In2Au3P5 (R3m)

This crystal was derived from In2Al3Sb5 (R3m; itself made from AlSb by substitution) by replacing Al by Au, then replacing Sb by P.

We optimised the atoms and lattice with plane-wave PBEsol in our DFT code, keeping the symmetry. For comparison we relaxed it with the hybrid HSE06 (our DFT code), the machine-learned potential MACE-MPA-0 and r2SCAN (our DFT code).

Computing times, on virtual CPUs of a shared AMD EPYC server
Method | k-points | One run
PBEsol (our DFT code) | 8×8×8 | 1.9 min on 1 CPU
MS-PBEl (VASP) | 8×8×8 | not given
r2SCAN (our DFT code) | 8×8×8 | 87 s on 1 CPU
HSE06 (our DFT code) | 8×8×8 | 2.3 min on 16 CPUs
HISS (our DFT code) | 8×8×8 | 2.4 min on 16 CPUs
MACE-MPA-0 | n/a | under 1 s on 1 CPU
One run is the wall time to compute the 10-atom cell from scratch, at fixed geometry with those k-points, plus any analysis of its bands, orbitals and charges, which differs between methods.

The formation energy's elemental references include orthorhombic P. HSE06 tends to make a metal's bands too wide and its moments too large, so a GGA is often nearer to measurement. The density of states is a broadened average over interpolated bands, and can be 20% or more from the value at the Fermi level itself.

The crystal is trigonal (R3m). Its primitive cell in POSCAR format:
In2Au3P5
1.0
2.0003 3.4645 0
-2.0003 3.4645 0
0 -2.3097 16.1908
Au In P
3 2 5
Direct
0.5974 0.5974 0.7921
0.2003 0.2003 0.6009
0.3991 0.3991 0.1972
0.9998 0.9998 0.9994
0.8019 0.8019 0.4056
0.6463 0.6463 0.9389
0.2499 0.2499 0.7496
0.8546 0.8546 0.5637
0.4486 0.4486 0.3458
0.0523 0.0523 0.1568

Property | PBEsol | HSE06 | MACE-MPA-0 | r2SCAN
Formation energy (eV/atom) | 0.115 | 0.182 | 0.111 | 0.073
Volume per atom (Å³) | 22.44 | 22.82 | 23.40 | 22.84
Bulk modulus (GPa) | n/a | n/a | 61 | 83
Density of states at E_F (states/eV per atom) | 0.53 | 0.44 | n/a | 0.51
Shear modulus (GPa) | n/a | n/a | 13 | 10
Debye temperature from elasticity (K) | n/a | n/a | 160 | 140
Highest phonon at Γ (cm⁻¹) | 305 | n/a | 255 | 311

It has no band gap in PBEsol. It has none in HSE06 or HISS either.

At 0 K, PBEsol finds a vibration that is very soft or unstable. In PBEsol it is unstable against its elements.